Relaxed structures: LaCoC

Films of LaCoC with (010) faces were cut to different thicknesses. Each has the bulk's composition, and bare surfaces. Indices refer to the conventional cell of the ordered crystal (P21/c). The in-plane lattice was held at the bulk's, and all atoms relaxed.

LaCoC (P21/c), relaxed in PBEsol:
{"group": "P2_1/c", "cell": {"a": 5.223, "b": 6.235, "c": 6.471, "beta": 120.85}, "sites": [["C", "4e", 0.4473, 0.6692, 0.3121], ["Co", "4e", 0.4427, 0.6213, 0.6038], ["La", "4e", 0.161, 0.0408, 0.338]]}

LaCoC (P21/c), relaxed in r2SCAN+rVV10:
{"group": "P2_1/c", "cell": {"a": 5.291, "b": 6.241, "c": 6.491, "beta": 120.55}, "sites": [["C", "4e", 0.4476, 0.6698, 0.3118], ["Co", "4e", 0.44, 0.62, 0.602], ["La", "4e", 0.163, 0.0414, 0.3381]]}

The (010) surface of LaCoC (P21/c), 6.2 Å film, relaxed in r2SCAN:
12
Lattice="5.3331 -0.0473 0 -1.9966 5.6268 0 0 0 18.2266" pbc="T T F"
La 1.572 1.269 6.563
C 4.443 1.695 7.006
Co -0.345 3.392 7.494
La 2.168 4.791 7.792
Co 3.416 2.009 8.505
C 2.419 0.746 9.141
C -1.245 3.583 9.085
Co -0.249 4.846 9.722
La 0.5 2.001 10.434
Co 3.32 0.555 10.733
C 0.778 4.532 11.22
La 3.24 4.059 11.664

The (010) surface of LaCoC (P21/c), 6.2 Å film, relaxed in PBEsol:
12
Lattice="5.2234 0.0008 0 -1.9055 5.5547 0 0 0 18.2266" pbc="T T F"
La 1.552 1.24 6.583
C 4.345 1.742 6.985
Co -0.299 3.377 7.511
La 2.186 4.759 7.773
Co 3.37 2.021 8.51
C 2.365 0.75 9.101
C -1.2 3.526 9.126
Co -0.195 4.798 9.717
La 0.527 1.982 10.453
Co 3.265 0.6 10.716
C 0.78 4.519 11.242
La 3.211 4.018 11.643

The (010) surface of LaCoC (P21/c), 6.2 Å film, relaxed in r2SCAN+rVV10:
12
Lattice="5.2907 -0.0292 0 -1.962 5.602 0 0 0 18.2266" pbc="T T F"
La 1.567 1.264 6.552
C 4.398 1.717 6.991
Co -0.332 3.389 7.493
La 2.174 4.776 7.778
Co 3.401 2.013 8.509
C 2.404 0.745 9.128
C -1.222 3.56 9.099
Co -0.225 4.828 9.718
La 0.51 1.989 10.449
Co 3.294 0.573 10.733
C 0.772 4.533 11.235
La 3.231 4.05 11.674

The (010) surface of LaCoC (P21/c), 9.3 Å film, relaxed in r2SCAN:
18
Lattice="5.3331 -0.0473 0 -1.9966 5.6268 0 0 0 21.3432" pbc="T T F"
La 1.752 1.649 6.509
C -0.687 1.968 7.124
Co -0.336 3.725 7.437
La 2.162 5.09 7.682
Co 3.421 2.321 8.547
C -1.175 4.021 8.989
C 3.003 1.012 9.715
Co -0.03 5.071 9.894
La 0.414 1.909 9.984
Co 3.367 0.509 11.449
La 2.922 3.671 11.359
C 0.333 4.568 11.628
C 4.511 1.558 12.354
Co -0.085 3.259 12.796
La 1.174 0.489 13.662
Co 3.673 1.855 13.907
C 4.024 3.612 14.219
La 1.585 3.93 14.834

The (010) surface of LaCoC (P21/c), 9.3 Å film, relaxed in PBEsol:
18
Lattice="5.2234 0.0008 0 -1.9055 5.5547 0 0 0 21.3432" pbc="T T F"
La 1.749 1.637 6.528
C -0.658 1.948 7.123
Co -0.287 3.702 7.458
La 2.184 5.068 7.675
Co 3.364 2.336 8.551
C -1.136 3.974 9.016
C 2.984 1.01 9.709
Co 0.038 5.011 9.881
La 0.435 1.888 9.981
La 2.882 3.668 11.362
Co 3.28 0.545 11.462
C 0.334 4.545 11.634
C 4.454 1.582 12.327
Co -0.046 3.22 12.792
La 1.134 0.488 13.669
Co 3.604 1.854 13.885
C 3.975 3.607 14.221
La 1.569 3.918 14.815

The (010) surface of LaCoC (P21/c), 9.3 Å film, relaxed in r2SCAN+rVV10:
18
Lattice="5.2907 -0.0292 0 -1.962 5.602 0 0 0 21.3432" pbc="T T F"
La 1.74 1.655 6.491
C 4.6 1.942 7.113
Co -0.332 3.726 7.436
La 2.16 5.083 7.669
Co 3.398 2.329 8.551
C -1.16 4.007 8.998
C 2.996 1.014 9.715
Co -0.009 5.053 9.889
La 0.426 1.901 9.982
La 2.903 3.672 11.361
Co 3.337 0.52 11.454
C 0.333 4.559 11.628
C 4.489 1.566 12.345
Co -0.069 3.243 12.792
La 1.169 0.489 13.674
Co 3.661 1.847 13.907
C -1.271 3.631 14.23
La 1.588 3.917 14.852

The (010) surface of LaCoC (P21/c), 12.5 Å film, relaxed in r2SCAN:
24
Lattice="5.3331 -0.0473 0 -1.9966 5.6268 0 0 0 24.4598" pbc="T T F"
La 1.754 1.434 6.53
C 4.659 1.728 7.143
Co -0.332 3.529 7.434
La 2.149 4.916 7.678
Co 3.375 2.149 8.53
C -1.189 3.872 8.951
C 2.953 0.86 9.725
Co -0.083 4.913 9.916
La 0.343 1.8 10.008
La 2.861 3.519 11.209
Co 3.284 0.39 11.493
C 0.247 4.367 11.671
C 3.912 1.53 12.789
Co -0.381 3.227 12.967
La 1.192 0.73 13.251
Co 3.582 2.076 14.544
La 2.011 4.59 14.452
C -0.712 3.697 14.734
C 2.475 1.035 15.509
Co -0.29 4.986 15.93
La 0.481 2.127 16.781
Co 3.333 0.692 17.026
C 0.994 4.565 17.316
La 3.422 4.224 17.929

The (010) surface of LaCoC (P21/c), 12.5 Å film, relaxed in PBEsol:
24
Lattice="5.2234 0.0008 0 -1.9055 5.5547 0 0 0 24.4598" pbc="T T F"
La 1.735 1.412 6.555
C 4.562 1.757 7.141
Co -0.283 3.503 7.46
La 2.161 4.895 7.686
Co 3.317 2.169 8.536
C -1.154 3.826 8.982
C 2.917 0.869 9.723
Co -0.025 4.863 9.91
La 0.357 1.786 10.027
La 2.821 3.513 11.216
Co 3.223 0.414 11.496
C 0.276 4.326 11.667
C 3.841 1.549 12.793
Co -0.342 3.191 12.964
La 1.162 0.735 13.244
La 2.016 4.564 14.433
Co 3.54 2.086 14.55
C -0.647 3.646 14.737
C 2.411 1.049 15.478
Co -0.248 4.946 15.923
La 0.502 2.118 16.774
Co 3.282 0.726 17
C 0.997 4.533 17.319
La 3.394 4.189 17.905

The (010) surface of LaCoC (P21/c), 12.5 Å film, relaxed in r2SCAN+rVV10:
24
Lattice="5.2907 -0.0292 0 -1.962 5.602 0 0 0 24.4598" pbc="T T F"
La 1.744 1.436 6.516
C 4.614 1.746 7.133
Co -0.322 3.526 7.435
La 2.149 4.907 7.67
Co 3.356 2.156 8.534
C -1.17 3.855 8.96
C 2.946 0.861 9.725
Co -0.06 4.894 9.915
La 0.354 1.789 10.019
La 2.844 3.518 11.211
Co 3.262 0.397 11.495
C 0.257 4.353 11.671
C 3.883 1.537 12.789
Co -0.364 3.213 12.965
La 1.179 0.731 13.249
La 2.018 4.575 14.441
Co 3.567 2.079 14.545
C -0.681 3.677 14.735
C 2.456 1.039 15.499
Co -0.271 4.971 15.925
La 0.484 2.121 16.789
Co 3.304 0.71 17.025
C 0.988 4.561 17.327
La 3.408 4.222 17.944
